Crystal record: ErCr6Ge6 (P6/mmm)

The starting structure is Materials Project mp-1105108.

Method
VASP relaxed the atoms and the lattice in PBE, with PBE PAW potentials (Cr_pv, Ge_d, Er_3), a 520 eV cutoff, Gaussian smearing of 0.1 eV and 6×6×3 k-points along the computed cell's own vectors. The spins are collinear and spin–orbit coupling is left out, so no moment has an orbital part. An atom's moment is the part within a sphere round it, so the atoms' moments needn't add up to the cell's.

Computing times, on virtual CPUs of a shared Intel Xeon server
Method | k-points | Work | Runs | Total CPU time
PBE (VASP) | 6×6×3 | 1 cell of 13 atoms, relaxed | 5 | 4 h
A total includes any relaxation, mostly from another method's geometry, and further runs for band edges, spin states, other properties or references, whose cells and meshes can differ.

The 4f electrons of Er are frozen in the core, as in Er³⁺, so no computed moment includes theirs. By Hund's rules the free ion has 9 μB, from spin and orbit together, and a crystal's field can lower that. The PBE formation energy is against the pure elements, each relaxed by the same method, and has no fitted corrections. In a test on known compounds, such values lay typically 0.05 eV per atom from measured enthalpies, and over 0.18 in one case of ten. It doesn't show whether the crystal is stable against other compounds.

Structure
The crystal is hexagonal, P6/mmm (No. 191), with a = 5.097 Å, c = 8.306 Å. These and the sites are of the conventional cell, and the computed one has 13 atoms.

Element | Site | Position | Spin moment in PBE, without the 4f electrons of Er (μB)
Cr | 6i | 0, 1/2, 0.2499 | 0.00
Ge | 2c | 1/3, 2/3, 0 | 0.00
Ge | 2d | 1/3, 2/3, 1/2 | 0.00
Ge | 2e | 0, 0, 0.3454 | 0.00
Er | 1a | 0, 0, 0 | 0.00

Results
Net spin moment of the 13-atom cell, without the 4f electrons of Er: PBE gives 0.01 μB
Formation energy: PBE gives −0.193 eV/atom
Volume: PBE gives 14.37 Å³ per atom

In PBE the state given has no atom with a moment of 0.1 μB or more, and no gap or one of under 0.1 eV. Its spins started with sizes of 3 μB on Cr. The crystal was first relaxed from a start with parallel spins, and two other patterns of signs were then tried at that geometry. Both ended with much the same moments as the first. An order that wasn't tried may lie lower. The relaxation kept the symmetry of the atoms and their starting spins. Any distortions of under 0.02 Å were then averaged out.

Experiment
The measured lattice constant a is 5.1495 Å (quoted by Schobinger-Papamantellos et al., 1997; one of 2 reports), while PBE gives 5.097 Å. The measured lattice constant c is 8.2625 Å at 295 K (Konyk et al., 2019; one of 2 reports), while PBE gives 8.306 Å.